NaCuAsO4 (I-4)

NaCuAsO4 was built from AgCuAsO4 (I-4) by replacing Ag by Na.

Structure relaxed by r2SCAN in our DFT code. Relaxed separately: the hybrid HSE06 (our DFT code) and PBEsol (our DFT code).

Computing times, on virtual CPUs of a shared Intel Xeon server
Method | k-points | One run
r2SCAN (our DFT code) | 10×10×10 | 3.4 min on 2 CPUs
PBEsol (our DFT code) | 10×10×10 | 2.2 min on 2 CPUs
r2SCAN (our DFT code, second run) | 10×10×10 | 1.9 min on 2 CPUs
MGGAC (VASP) | 10×10×10 | not given
HSE06 (our DFT code) | 10×10×10 | 3.1 min on 16 CPUs
HSE06 (VASP) | 3×3×3 | not given
One run is the wall time to compute the 7-atom cell from scratch, at fixed geometry with those k-points, plus any analysis of its bands, orbitals and charges, which differs between methods. Semilocal runs correct the energies, forces and stresses of HSE06 (VASP) for a coarse k-mesh, and a single run's time leaves them out.

Bulk NaCuAsO4 was computed with parallel spins. At its relaxed geometry under PBEsol, the lower of two antiparallel starts ends within 15 meV per magnetic atom, so the true order is left open.

The crystal is tetragonal (I-4). Its primitive cell in JSON:
{"lattice_angstrom": [[-2.7453, 3.2023, -2.7453], [2.7453, 3.2023, 2.7453], [2.7453, -3.2023, -2.7453]], "species": ["O", "O", "O", "O", "Cu", "As", "Na"], "fractional": [[0.8982, 0.4505, 0.1376], [0.2393, 0.1018, 0.5523], [0.313, 0.7607, 0.8624], [0.5495, 0.687, 0.4477], [0.5, 0.5, 0.0], [0.25, 0.75, 0.5], [0.0, 0.0, 0.0]]}

Property | r2SCAN | HSE06 | PBEsol
Band gap (eV) | 1.44 | 3.87 | 0.65
Formation energy (eV/atom) | −1.359 | −1.321 | −1.212
Spin moment per atom (μB) | 0.14 | 0.14 | 0.14
Volume per atom (Å³) | 13.79 | 14.27 | 13.86
Harmonic-mean hole mass (m_e) | 3.56 | n/a | n/a
Highest TO phonon at Γ (cm⁻¹) | 805 | n/a | 765

In r2SCAN the valence edge is mainly Cu d and O p; the conduction edge is mainly Cu d and O p. GAM in the program VASP has no result, as it relaxes the parent to another structure. PBEsol+DMFT in the program w2dynamics has no result, as its Monte Carlo chains kept copper's hole in too low an orbital.

At 0 K, r2SCAN finds no imaginary vibration at the zone centre.